Relaxed structures: KAuS

A uniaxial stress strained KAuS along [001]. Positive strain is tensile. The atoms and the rest of the lattice relaxed, so that the only stress is the imposed one.

KAuS (Cmcm), relaxed in PBEsol (our DFT code):
{"group": "Cmcm", "cell": {"a": 6.266, "b": 7.85, "c": 6.561}, "sites": [["Au", "4a", 0, 0, 0], ["K", "4c", 0, 0.3719, 0.75], ["S", "4c", 0, 0.2061, 0.25]]}

KAuS (Cmcm), relaxed in AM05 (VASP):
{"group": "Cmcm", "cell": {"a": 6.353, "b": 7.829, "c": 6.909}, "sites": [["Au", "4a", 0, 0, 0], ["K", "4c", 0, 0.3742, 0.75], ["S", "4c", 0, 0.1934, 0.25]]}

KAuS (Cmcm), -0.8% uniaxial strain along [001], relaxed in PBEsol (our DFT code):
{"group": "Cmcm", "cell": {"a": 6.27, "b": 7.884, "c": 6.505}, "sites": [["Au", "4a", 0, 0, 0], ["K", "4c", 0, 0.3711, 0.75], ["S", "4c", 0, 0.2072, 0.25]]}

KAuS (Cmcm), -0.8% uniaxial strain along [001], relaxed in AM05 (VASP):
{"group": "Cmcm", "cell": {"a": 6.356, "b": 7.858, "c": 6.859}, "sites": [["Au", "4a", 0, 0, 0], ["K", "4c", 0, 0.3736, 0.75], ["S", "4c", 0, 0.1945, 0.25]]}

KAuS (Cmcm), -0.8% uniaxial strain along [001], relaxed in r2SCAN (VASP):
{"group": "Cmcm", "cell": {"a": 6.321, "b": 7.878, "c": 6.614}, "sites": [["Au", "4a", 0, 0, 0], ["K", "4c", 0, 0.3722, 0.75], ["S", "4c", 0, 0.2061, 0.25]]}

KAuS (Cmcm), -1.6% uniaxial strain along [001], relaxed in PBEsol (our DFT code):
{"group": "Cmcm", "cell": {"a": 6.273, "b": 7.919, "c": 6.453}, "sites": [["Au", "4a", 0, 0, 0], ["K", "4c", 0, 0.3704, 0.75], ["S", "4c", 0, 0.208, 0.25]]}

KAuS (Cmcm), -1.6% uniaxial strain along [001], relaxed in AM05 (VASP):
{"group": "Cmcm", "cell": {"a": 6.359, "b": 7.895, "c": 6.803}, "sites": [["Au", "4a", 0, 0, 0], ["K", "4c", 0, 0.3723, 0.75], ["S", "4c", 0, 0.1956, 0.25]]}

KAuS (Cmcm), -1.6% uniaxial strain along [001], relaxed in r2SCAN (VASP):
{"group": "Cmcm", "cell": {"a": 6.325, "b": 7.913, "c": 6.561}, "sites": [["Au", "4a", 0, 0, 0], ["K", "4c", 0, 0.3714, 0.75], ["S", "4c", 0, 0.207, 0.25]]}

KAuS (Cmcm), -2.4% uniaxial strain along [001], relaxed in PBEsol (our DFT code) (doubtful):
{"group": "Cmcm", "cell": {"a": 6.275, "b": 7.928, "c": 6.401}, "sites": [["Au", "4a", 0, 0, 0], ["K", "4c", 0, 0.3706, 0.75], ["S", "4c", 0, 0.2095, 0.25]]}

KAuS (Cmcm), -2.4% uniaxial strain along [001], relaxed in AM05 (VASP):
{"group": "Cmcm", "cell": {"a": 6.36, "b": 7.93, "c": 6.748}, "sites": [["Au", "4a", 0, 0, 0], ["K", "4c", 0, 0.3718, 0.75], ["S", "4c", 0, 0.1967, 0.25]]}

KAuS (Cmcm), -2.4% uniaxial strain along [001], relaxed in r2SCAN (VASP):
{"group": "Cmcm", "cell": {"a": 6.331, "b": 7.935, "c": 6.507}, "sites": [["Au", "4a", 0, 0, 0], ["K", "4c", 0, 0.3709, 0.75], ["S", "4c", 0, 0.2082, 0.25]]}

KAuS (Cmcm), -2.4% uniaxial strain along [001], other dimensions held, relaxed in PBEsol (our DFT code):
{"group": "Cmcm", "cell": {"a": 6.267, "b": 7.852, "c": 6.401}, "sites": [["Au", "4a", 0, 0, 0], ["K", "4c", 0, 0.3713, 0.75], ["S", "4c", 0, 0.2112, 0.25]]}

KAuS (Cmcm), -2.4% uniaxial strain along [001], other dimensions held, relaxed in AM05 (VASP):
{"group": "Cmcm", "cell": {"a": 6.356, "b": 7.82, "c": 6.748}, "sites": [["Au", "4a", 0, 0, 0], ["K", "4c", 0, 0.3733, 0.75], ["S", "4c", 0, 0.1992, 0.25]]}

KAuS (Cmcm), -2.4% uniaxial strain along [001], other dimensions held, relaxed in r2SCAN (VASP):
{"group": "Cmcm", "cell": {"a": 6.318, "b": 7.849, "c": 6.507}, "sites": [["Au", "4a", 0, 0, 0], ["K", "4c", 0, 0.3721, 0.75], ["S", "4c", 0, 0.21, 0.25]]}
